Relaxed structures: Ca2Pt3Zn

One point defect at a time was put into Ca2Pt3Zn: Ca vacancy; N interstitial; H interstitial. The perfect cell has 24 atoms. Its lattice was held, and the atoms relaxed.

Ca2Pt3Zn (R-3m), relaxed in r2SCAN+SOC:
{"group": "R-3m", "cell": {"a": 5.539, "c": 12.392}, "sites": [["Ca", "6c", 0, 0, 0.3751], ["Pt", "9d", 0, 0.5, 0.5], ["Zn", "3a", 0, 0, 0]]}

A neutral Ca vacancy in Ca2Pt3Zn (R-3m), 24-atom cell, relaxed in r2SCAN:
{"group": "R3m", "cell": {"a": 11.113, "c": 12.363}, "sites": [["Ca", "3a", 0, 0, 0.5754], ["Ca", "9b", 0.002, 0.501, 0.3763], ["Ca", "9b", 0.1802, 0.3604, 0.9679], ["Pt", "9b", 0.0826, 0.1652, 0.1637], ["Pt", "9b", 0.1632, 0.0816, 0.8304], ["Pt", "18c", 0.0019, 0.2597, 0.5051], ["Zn", "3a", 0, 0, 0.9976], ["Zn", "9b", 0.1669, 0.3339, 0.3356]]}

A neutral Ca vacancy in Ca2Pt3Zn (R-3m), 24-atom cell, relaxed in PBEsol:
{"group": "R3m", "cell": {"a": 11.016, "c": 12.341}, "sites": [["Ca", "3a", 0, 0, 0.5807], ["Ca", "9b", 0.0017, 0.5008, 0.3764], ["Ca", "9b", 0.1794, 0.3588, 0.9668], ["Pt", "9b", 0.0827, 0.1654, 0.1634], ["Pt", "9b", 0.1637, 0.0819, 0.8304], ["Pt", "18c", 0.0015, 0.2583, 0.5049], ["Zn", "3a", 0, 0, 0.9973], ["Zn", "9b", 0.0008, 0.5004, 0.0022]]}

A neutral Ca vacancy in Ca2Pt3Zn (R-3m), 24-atom cell, relaxed in r2SCAN+SOC:
{"group": "R3m", "cell": {"a": 11.078, "c": 12.392}, "sites": [["Ca", "3a", 0, 0, 0.5773], ["Ca", "9b", 0.002, 0.501, 0.3765], ["Ca", "9b", 0.1797, 0.3594, 0.9673], ["Pt", "9b", 0.0826, 0.1652, 0.1636], ["Pt", "9b", 0.1633, 0.0817, 0.8306], ["Pt", "18c", 0.0018, 0.2592, 0.5049], ["Zn", "3a", 0, 0, 0.9977], ["Zn", "9b", 0.1668, 0.3335, 0.3355]]}

A neutral N interstitial in Ca2Pt3Zn (R-3m), 24-atom cell, relaxed in r2SCAN:
25
Lattice="0 6.4162 4.1209 -5.5566 -3.2081 4.1209 5.5566 -3.2081 4.1209" pbc="T T T"
Pt 1.357 0.735 2.107
Pt -1.359 0.77 2.093
Ca 2.774 -1.634 3.598
Ca 0.014 3.147 3.598
Ca -2.825 -1.679 3.65
Zn -2.766 1.536 4.124
Zn 2.643 1.478 4.213
Ca -0.028 -0.064 4.767
Pt -1.386 -2.547 6.11
Pt 1.453 -2.478 6.14
Pt -2.857 0.001 6.11
Pt -1.378 2.425 6.14
Pt 2.839 -0.052 6.229
Pt -4.152 2.373 6.219
Pt 1.417 2.412 6.229
Pt 0.029 4.782 6.214
Pt 4.169 2.359 6.323
N -1.465 -0.894 7.327
Ca 0.364 0.162 7.851
Zn -0.01 3.18 8.244
Zn -5.51 3.187 8.266
Ca -0.054 -3.081 8.705
Ca -2.654 1.421 8.705
Ca 2.928 1.642 8.834
Pt 0.021 1.562 10.339

A neutral N interstitial in Ca2Pt3Zn (R-3m), 24-atom cell, relaxed in PBEsol:
25
Lattice="0 6.3599 4.1136 -5.5078 -3.1799 4.1136 5.5078 -3.1799 4.1136" pbc="T T T"
Pt 1.349 0.731 2.096
Pt -1.348 0.762 2.087
Ca -2.794 -1.661 3.632
Ca 2.752 -1.621 3.592
Ca 0.014 3.122 3.592
Zn -2.741 1.525 4.117
Zn 2.619 1.464 4.206
Ca -0.021 -0.06 4.755
Pt -1.373 -2.518 6.105
Pt 1.436 -2.456 6.136
Pt -2.825 -0.002 6.104
Pt -1.367 2.4 6.136
Pt 2.811 -0.052 6.219
Pt -4.116 2.35 6.208
Pt 1.402 2.389 6.219
Pt 0.027 4.74 6.201
Pt 4.132 2.338 6.295
N -1.449 -0.884 7.306
Ca 0.363 0.161 7.836
Zn -5.466 3.156 8.25
Zn -0.008 3.152 8.231
Ca -0.049 -3.07 8.702
Ca -2.641 1.42 8.702
Ca 2.898 1.625 8.817
Pt 0.019 1.548 10.322

A neutral N interstitial in Ca2Pt3Zn (R-3m), 24-atom cell, relaxed in r2SCAN+SOC:
25
Lattice="0 6.3957 4.1306 -5.5388 -3.1978 4.1306 5.5388 -3.1978 4.1306" pbc="T T T"
Pt 1.354 0.733 2.108
Pt -1.354 0.766 2.097
Ca 2.767 -1.631 3.605
Ca 0.013 3.139 3.605
Ca -2.811 -1.671 3.652
Zn -2.753 1.535 4.134
Zn 2.629 1.469 4.224
Ca -0.024 -0.062 4.779
Pt -1.379 -2.538 6.126
Pt -2.846 0.003 6.126
Pt 1.449 -2.47 6.16
Pt 2.832 -0.052 6.243
Pt -4.137 2.366 6.232
Pt -1.373 2.417 6.16
Pt 1.413 2.406 6.243
Pt 0.028 4.768 6.228
Pt 4.158 2.352 6.333
N -1.467 -0.895 7.337
Ca 0.358 0.159 7.866
Zn -5.492 3.176 8.283
Zn -0.006 3.172 8.264
Ca -0.052 -3.081 8.734
Ca -2.653 1.424 8.734
Ca 2.913 1.634 8.854
Pt 0.022 1.557 10.363

A neutral H interstitial in Ca2Pt3Zn (R-3m), 24-atom cell, relaxed in r2SCAN:
25
Lattice="0 6.4162 4.1209 -5.5566 -3.2081 4.1209 5.5566 -3.2081 4.1209" pbc="T T T"
Zn -0.016 0.008 0.029
Pt -0.016 -1.597 2.104
Pt -1.384 0.814 2.086
Pt 1.352 0.814 2.086
Ca -2.802 -1.592 3.622
Ca 2.77 -1.592 3.622
Ca -0.016 3.206 3.636
Zn -0.016 -3.182 4.171
Zn -2.77 1.637 4.164
Zn 2.738 1.637 4.164
Ca -0.016 0.007 4.687
Pt -0.016 -4.8 6.218
Pt -1.515 -2.411 6.2
Pt 1.483 -2.411 6.2
Pt -2.826 0.028 6.213
Pt 2.794 0.028 6.213
Pt -4.18 2.434 6.213
Pt -1.402 2.42 6.219
Pt 1.37 2.42 6.219
Pt 4.148 2.434 6.213
H -0.016 -1.803 6.778
Ca -0.016 0.139 7.825
Ca -0.016 -3.18 8.786
Ca -2.831 1.623 8.78
Ca 2.799 1.623 8.78

A neutral H interstitial in Ca2Pt3Zn (R-3m), 24-atom cell, relaxed in PBEsol:
25
Lattice="0 6.3599 4.1136 -5.5078 -3.1799 4.1136 5.5078 -3.1799 4.1136" pbc="T T T"
Zn -0.016 0.008 0.026
Pt -0.016 -1.58 2.096
Pt -1.374 0.809 2.079
Pt 1.342 0.809 2.079
Ca -2.776 -1.577 3.61
Ca 2.745 -1.577 3.61
Ca -0.016 3.181 3.627
Zn -0.016 -3.15 4.159
Zn -2.749 1.622 4.151
Zn 2.718 1.622 4.151
Ca -0.016 0.009 4.679
Pt -0.016 -4.758 6.204
Pt -1.493 -2.391 6.184
Pt 1.462 -2.391 6.184
Pt -2.796 0.028 6.2
Pt 2.765 0.028 6.2
Pt -1.391 2.402 6.206
Pt 1.359 2.402 6.206
Pt 4.112 2.411 6.199
H -0.016 -1.804 6.824
Ca -0.016 0.145 7.804
Ca -0.016 -3.158 8.782
Ca -2.806 1.608 8.766
Ca 2.774 1.608 8.766
Pt 1.364 -0.769 10.313

A neutral H interstitial in Ca2Pt3Zn (R-3m), 24-atom cell, relaxed in r2SCAN+SOC:
25
Lattice="0 6.3957 4.1306 -5.5388 -3.1978 4.1306 5.5388 -3.1978 4.1306" pbc="T T T"
Zn -0.016 0.008 0.029
Pt -0.016 -1.59 2.107
Pt -1.379 0.814 2.09
Pt 1.347 0.814 2.09
Ca -2.792 -1.586 3.626
Ca 2.76 -1.586 3.626
Ca -0.016 3.2 3.641
Zn -0.016 -3.17 4.179
Zn -2.761 1.632 4.173
Zn 2.729 1.632 4.173
Ca -0.016 0.009 4.701
Pt -0.016 -4.786 6.23
Pt -1.508 -2.403 6.214
Pt 1.476 -2.403 6.214
Pt -2.815 0.029 6.229
Pt 2.784 0.029 6.229
Pt -1.397 2.414 6.233
Pt 1.365 2.414 6.233
Pt 4.136 2.425 6.227
H -0.016 -1.807 6.808
Ca -0.016 0.136 7.836
Ca -0.016 -3.172 8.813
Ca -2.82 1.617 8.805
Ca 2.788 1.617 8.805
Pt 1.371 -0.773 10.357
